Relaxed structures: GaScO3

Sheets with different numbers of (0001) layers were taken from layered GaScO3, stacked as in the bulk. Indices refer to the conventional cell of the ordered crystal (P3m1). Each sheet stands free in vacuum, and its atoms and in-plane lattice relaxed.

A sheet of GaScO3 (P3m1), 1 layer, relaxed in PBE+D3(BJ) (VASP):
5
Lattice="3.1857 0 0 -1.5929 2.7589 0 0 0 17.4187" pbc="T T F"
O 1.593 0.92 6.487
Sc 0 1.839 7.265
O 0 0 8.606
Ga 0 0 10.399
O 0 1.839 11.033

A sheet of GaScO3 (P3m1), 2 layers, relaxed in PBE+D3(BJ) (VASP):
10
Lattice="3.1919 0 0 -1.596 2.7643 0 0 0 24.1107" pbc="T T F"
O 1.596 0.921 6.369
Sc 0 1.843 7.151
O 0 0 8.477
Ga 0 0 10.276
O 0 1.843 10.875
O 1.596 0.921 13.318
Sc 0 1.843 14.094
O 0 0 15.42
Ga 0 0 17.219
O 0 1.843 17.841

A sheet of GaScO3 (P3m1), 4 layers, relaxed in PBE+D3(BJ) (VASP):
20
Lattice="3.1945 0 0 -1.5973 2.7666 0 0 0 37.4947" pbc="T T F"
O 1.597 0.922 6.284
Sc 0 1.844 7.078
O 0 0 8.384
Ga 0 0 10.199
O 0 1.844 10.745
O 1.597 0.922 13.121
Sc 0 1.844 13.933
O 0 0 15.224
Ga 0 0 17.038
O 0 1.844 17.583
O 1.597 0.922 19.946
Sc 0 1.844 20.758
O 0 0 22.048
Ga 0 0 23.862
O 0 1.844 24.409
O 1.597 0.922 26.789
Sc 0 1.844 27.6
O 0 0 28.895
Ga 0 0 30.71
O 0 1.844 31.312
